Tetragonal Zr2TiNb2N5 from first principles

The starting structure is that of ZrN (Fm-3m), with 2/5 of the Zr replaced by Nb and 1/5 of the Zr replaced by Ti in one ordered arrangement.

Method
The geometry is from r2SCAN (our DFT code, 500 eV cutoff) under symmetry constraints. Single-point runs followed with the hybrid HSE06 (our DFT code). Values from PBEsol (our DFT code) follow a separate relaxation.

Computing times, on virtual CPUs of a shared AMD EPYC server
Method | k-points | One run
r2SCAN (our DFT code) | 9×9×9 | 88 s on 1 CPU
r2SCAN (VASP) | 9×9×9 | not given
PBEsol (our DFT code) | 9×9×9 | 58 s on 1 CPU
r2SCAN (our DFT code, second run) | 9×9×9 | 43 s on 1 CPU
HSE06 (our DFT code) | 9×9×9 | 56 s on 12 CPUs
HSE12s (our DFT code) | 9×9×9 | 69 s on 12 CPUs
One run is the wall time to compute the 10-atom cell from scratch, at fixed geometry with those k-points, plus any analysis of its bands, orbitals and charges, which differs between methods.

HSE06 tends to make a metal's bands too wide and its moments too large, so a GGA is often nearer to measurement. The density of states is a broadened average over interpolated bands, and can be 20% or more from the value at the Fermi level itself.

Properties
Formation energy (eV/atom): r2SCAN gives −1.587, PBEsol gives −1.596
Volume per atom (Å³): r2SCAN gives 11.08, PBEsol gives 10.83
Bulk modulus (GPa): PBEsol gives 292
Density of states at E_F (states/eV per atom): r2SCAN gives 0.41, HSE06 gives 0.34, PBEsol gives 0.42

It has no band gap in r2SCAN, and the states at the Fermi level are mainly Nb d and Ti d. It has none in HSE06 or HSE12s either. With 12×12×12 k-points in place of 9×9×9, r2SCAN gives a density of states at E_F of 0.37 states/eV per atom.

Stability
At 0 K, PBEsol finds no imaginary vibration at the zone centre, though the machine-learned potential SevenNet-0 finds it unstable, with imaginary vibration in a supercell of 40 atoms (down to 101i cm⁻¹).

Structure
The crystal is tetragonal (I4mm). Its primitive cell in POSCAR format:
Zr2TiNb2N5
1.0
0 -3.1471 0
-3.1471 0 0
1.5735 -1.5735 -11.1903
N Ti Zr Nb
5 1 2 2
Direct
0.9996 0.0004 0.0008
0.4026 0.5974 0.1947
0.8018 0.1982 0.3964
0.1968 0.8032 0.6064
0.5988 0.4012 0.8024
0.5038 0.4962 0.9924
0.9021 0.0979 0.1957
0.7015 0.2985 0.597
0.299 0.701 0.402
0.0938 0.9062 0.8123